Relaxed structures: W3VS6Se2

In W3VS6Se2, every W atom was replaced by Ti, Nb, Ta or Re. Each began in the structure of W3VS6Se2, and the atoms and the lattice relaxed within its symmetry.

Ti3VS6Se2 (P3m1), held on the lattice of W3VS6Se2, spin-polarized, relaxed in rVV10 (VASP):
{"group": "P3m1", "cell": {"a": 3.251, "c": 25.118}, "sites": [["S", "1a", 0, 0, 0.0655], ["S", "1a", 0, 0, 0.1884], ["S", "1a", 0, 0, 0.5616], ["S", "1a", 0, 0, 0.6844], ["S", "1c", "2/3", "1/3", 0.4401], ["S", "1c", "2/3", "1/3", 0.8075], ["Se", "1c", "2/3", "1/3", 0.3158], ["Se", "1c", "2/3", "1/3", 0.9372], ["Ti", "1a", 0, 0, 0.8664], ["Ti", "1c", "2/3", "1/3", 0.1269], ["Ti", "1c", "2/3", "1/3", 0.623], ["V", "1a", 0, 0, 0.3833]]}
